Relaxed structures: Pt3NiSi4

One point defect at a time was put into Pt3NiSi4: Pt vacancy (site 3 of 3); Ni interstitial. The perfect cell has 32 atoms. Its lattice was held, and the atoms relaxed.

A neutral Pt vacancy (site 3 of 3) in Pt3NiSi4 (Pm), 32-atom cell, relaxed in PBEsol:
31
Lattice="-5.4236 0 -5.8614 5.4456 0 -5.8824 -5.4346 -7.0887 0.0105" pbc="T T T"
Pt -2.618 -5.316 -9.983
Pt -2.668 -1.809 -9.952
Si -4.507 -3.473 -9.239
Si 0.928 -0.071 -9.249
Si -6.328 -5.316 -8.213
Si -0.915 -1.796 -8.242
Pt -8.133 -7.08 -7.65
Pt -2.685 -7.024 -7.638
Pt -2.685 -3.609 -7.638
Ni 0.034 -0.013 -7.052
Ni -5.4 -3.531 -7.041
Ni 0.03 -3.531 -6.952
Si -3.716 -1.787 -6.422
Si 1.719 -1.758 -6.432
Si -3.953 -5.316 -6.295
Si -7.081 -7.037 -5.408
Si -7.081 -3.596 -5.408
Si -1.691 -3.531 -5.408
Si 3.744 -0.013 -5.419
Pt -5.403 -1.935 -4.771
Pt 0.031 -1.61 -4.781
Pt -0.01 -5.316 -4.73
Pt -2.787 -5.316 -4.093
Pt -2.679 -1.736 -4.08
Si -4.55 -6.896 -3.368
Si -4.55 -3.737 -3.368
Si -6.279 -5.316 -2.485
Si -0.926 -1.748 -2.37
Pt -2.71 -3.553 -1.789
Ni 0.019 -0.013 -1.08
Si -3.762 -5.316 -0.501

A neutral Ni interstitial in Pt3NiSi4 (Pm), 32-atom cell, relaxed in PBEsol:
33
Lattice="-5.4236 0 -5.8614 5.4456 0 -5.8824 -5.4346 -7.0887 0.0105" pbc="T T T"
Pt -2.712 -1.771 -9.925
Pt -2.653 -5.24 -9.815
Si -4.489 -3.568 -9.213
Si 0.915 0 -9.169
Si -6.322 -5.344 -8.236
Si -0.876 -5.273 -8.238
Si -0.888 -1.745 -8.246
Pt -2.603 0 -7.705
Pt -2.657 -3.502 -7.623
Pt 2.734 0 -7.618
Ni -5.411 -3.609 -7.013
Ni 0.024 -3.479 -7.024
Ni 0.081 0 -6.999
Si -3.966 -1.814 -6.616
Si -3.698 -5.293 -6.398
Si 1.737 -1.795 -6.408
Si -7.152 -3.59 -5.391
Si -1.718 -3.499 -5.401
Ni -3.759 0 -5.376
Si -1.57 0 -5.384
Si 3.72 0 -5.411
Pt -5.409 -5.321 -4.79
Pt -0.065 -5.247 -4.782
Pt -5.499 -1.842 -4.771
Pt 0.026 -1.767 -4.801
Pt -2.723 -5.318 -4.053
Pt -2.664 -1.849 -3.943
Si -4.5 -3.521 -3.341
Si 0.921 0 -3.339
Si -0.887 -1.816 -2.366
Pt -2.668 -3.587 -1.751
Ni -0.1 0 -1.236
Si -3.977 -5.274 -0.744
